Relaxed structures: Zr2CN

The amount of Hf in Zr2CN was varied, by putting it in place of one Zr atom (next to 5 C and 1 N) in cells of 24 and 12 atoms. In each cell the atoms and the lattice relaxed.

Zr2CN (P4/mmm), relaxed in LDA (GPAW):
{"group": "P4/mmm", "cell": {"a": 3.231, "c": 13.751}, "sites": [["C", "1c", 0.5, 0.5, 0], ["C", "2g", 0, 0, 0.1705], ["N", "1b", 0, 0, 0.5], ["N", "2h", 0.5, 0.5, 0.3359], ["Zr", "1a", 0, 0, 0], ["Zr", "1d", 0.5, 0.5, 0.5], ["Zr", "2g", 0, 0, 0.3334], ["Zr", "2h", 0.5, 0.5, 0.1673]]}

Hf substituting for Zr (next to 5 C and 1 N) in Zr2CN (P4/mmm), 8.33% Hf, relaxed in r2SCAN (VASP):
24
Lattice="0 0 -4.6414 4.6414 0 0 2.3207 -13.9659 2.3207" pbc="T T T"
C 4.641 -11.664 -2.321
Zr 2.321 -11.646 -2.321
C 2.321 -9.255 -2.321
Zr 4.641 -9.311 -2.321
Zr 2.321 -6.986 -2.321
N 4.641 -6.946 -2.321
N 2.321 -4.653 -2.321
Zr 4.641 -4.652 -2.321
N 4.641 -2.363 -2.321
Zr 2.321 -2.319 -2.321
C 2.321 -0.06 -2.321
Zr 4.641 -0.005 -2.321
C 2.321 -11.642 0
Zr 4.641 -11.646 0
Zr 2.321 -9.311 0
C 4.641 -9.255 0
Zr 4.641 -6.986 0
N 2.321 -6.942 0
N 4.641 -4.653 0
Zr 2.321 -4.65 0
N 2.321 -2.334 0
Zr 4.641 -2.319 0
C 4.641 -0.06 0
Hf 2.321 -0.004 0

Hf substituting for Zr (next to 5 C and 1 N) in Zr2CN (P4/mmm), 8.33% Hf, relaxed in PBEsol (VASP):
24
Lattice="0 0 -4.6056 4.6056 0 0 2.3028 -13.8579 2.3028" pbc="T T T"
Zr 2.303 -11.555 -2.303
C 4.606 -11.569 -2.303
C 2.303 -9.188 -2.303
Zr 4.606 -9.232 -2.303
Zr 2.303 -6.924 -2.303
N 4.606 -6.898 -2.303
N 2.303 -4.617 -2.303
Zr 4.606 -4.617 -2.303
Zr 2.303 -2.309 -2.303
N 4.606 -2.34 -2.303
C 2.303 -0.054 -2.303
Zr 4.606 -0.012 -2.303
C 2.303 -11.551 0
Zr 4.606 -11.555 0
Zr 2.303 -9.231 0
C 4.606 -9.188 0
N 2.303 -6.895 0
Zr 4.606 -6.924 0
Zr 2.303 -4.614 0
N 4.606 -4.617 0
N 2.303 -2.315 0
Zr 4.606 -2.309 0
C 4.606 -0.054 0
Hf 2.303 -0.011 0

Hf substituting for Zr (next to 5 C and 1 N) in Zr2CN (P4/mmm), 16.7% Hf, relaxed in r2SCAN (VASP):
12
Lattice="2.3177 0 2.3177 2.3177 0 -2.3177 0 13.9439 0" pbc="T T T"
Hf 2.318 0.002 0
Zr 0 2.31 0
C 2.318 2.296 0
Zr 2.318 4.637 0
C 0 4.696 0
Zr 0 6.961 0
N 2.318 7.013 0
N 0 9.301 0
Zr 2.318 9.304 0
Zr 0 11.642 0
N 2.318 11.613 0
C 0 13.888 0

Hf substituting for Zr (next to 5 C and 1 N) in Zr2CN (P4/mmm), 16.7% Hf, relaxed in PBEsol (VASP):
12
Lattice="2.2999 0 2.2999 2.2999 0 -2.2999 0 13.8429 0" pbc="T T T"
Zr 0 2.295 0
C 2.3 2.284 0
Zr 2.3 4.613 0
C 0 4.658 0
Zr 0 6.919 0
N 2.3 6.956 0
N 0 9.233 0
Zr 2.3 9.235 0
Zr 0 11.548 0
N 2.3 11.53 0
C 0 13.791 0
Hf 2.3 13.837 0

Hf substituting for Zr (next to 5 C and 1 N) in Zr2CN (P4/mmm), 16.7% Hf, relaxed in LDA (GPAW):
12
Lattice="2.2802 0 2.2802 2.2802 0 -2.2802 0 13.7248 0" pbc="T T T"
Zr 0 2.278 0
C 2.28 2.271 0
C 0 4.621 0
Zr 2.28 4.579 0
Zr 0 6.865 0
N 2.28 6.896 0
N 0 9.153 0
Zr 2.28 9.155 0
Zr 0 11.443 0
N 2.28 11.424 0
C 0 13.673 0
Hf 2.28 13.716 0
